Crystal record: Ta3NbCo8Ga4 (Pm-3m)

This crystal was modelled from TaCo2Ga (Fm-3m) by replacing 25% of the Ta by Nb in an ordered pattern.

Method
The geometry is from PBEsol (VASP, 450 eV cutoff) under symmetry constraints. Values from the machine-learned potential MACE-MPA-0 follow a separate relaxation.

Computing times, on virtual CPUs of a shared Intel Xeon server
Method | k-points | One run
PBEsol (VASP) | 5×5×5 | not given
MACE-MPA-0 | n/a | under 1 s on 1 CPU
PBEsol+DMFT (w2dynamics) | 6×6×6 | 17 min on 8 CPUs
One run is the wall time to compute the 16-atom cell from scratch, at fixed geometry with those k-points, plus any analysis of its bands, orbitals and charges, which differs between methods. DMFT's k-points and times are for primitive cells, which can have fewer atoms, and one run covers its bands and all the iterations of its loop.

The orbital moments come from the runs for the magnetic anisotropy, which add spin-orbit coupling to each method's collinear density on a finer k-mesh than the one listed (in the first method, 8×8×8), with the spins along a cube axis. The element is Co. Such a moment is a mean over its atoms, is positive along an atom's spin, and counts only what lies near the atom, in a way that differs between programs. In tests, PBEsol's were about right for Ni, but 25 to 40% below the measured ones for Fe and Co. Bulk Ta3NbCo8Ga4 was computed with parallel spins. At its relaxed geometry under PBEsol, one antiparallel start ends about 60 meV per magnetic atom higher, and no other order was tried.

Properties
Property | PBEsol | MACE-MPA-0
Formation energy (eV/atom) | −0.375 | −0.343
Spin moment per atom (μB) | 0.49 | n/a
Volume per atom (Å³) | 12.69 | 13.02
Orbital moment of the most magnetic element (μB) | 0.050 | n/a

It has no band gap in PBEsol, and the states at the Fermi level are mainly Co d. Dynamical mean-field theory (PBEsol+DMFT in w2dynamics; U = 7.3 eV and J = 0.88 eV on Co d; U = 3 eV and J = 0.48 eV on Nb d) describes the paramagnet at 600 K. Such results depend on U and J. The paramagnet is a metal whose quasiparticles are damped, so its mass enhancement is rough. It has a mass enhancement of 1.9 and no large unscreened d moment.

Stability
At 0 K, MACE-MPA-0 finds no imaginary vibration at the zone centre.

Structure
The crystal is cubic (Pm-3m). Its primitive cell in POSCAR format:
Ta3NbCo8Ga4
1.0
-5.8769 0 0
0 0 5.8769
0 5.8769 0
Co Ga Nb Ta
8 4 1 3
Direct
0.7495 0.2505 0.2505
0.7495 0.7495 0.7495
0.2505 0.2505 0.7495
0.2505 0.7495 0.2505
0.2505 0.7495 0.7495
0.2505 0.2505 0.2505
0.7495 0.7495 0.2505
0.7495 0.2505 0.7495
0.5 0.5 0.5
0.5 0 0
0 0.5 0
0 0 0.5
0 0 0
0 0.5 0.5
0.5 0 0.5
0.5 0.5 0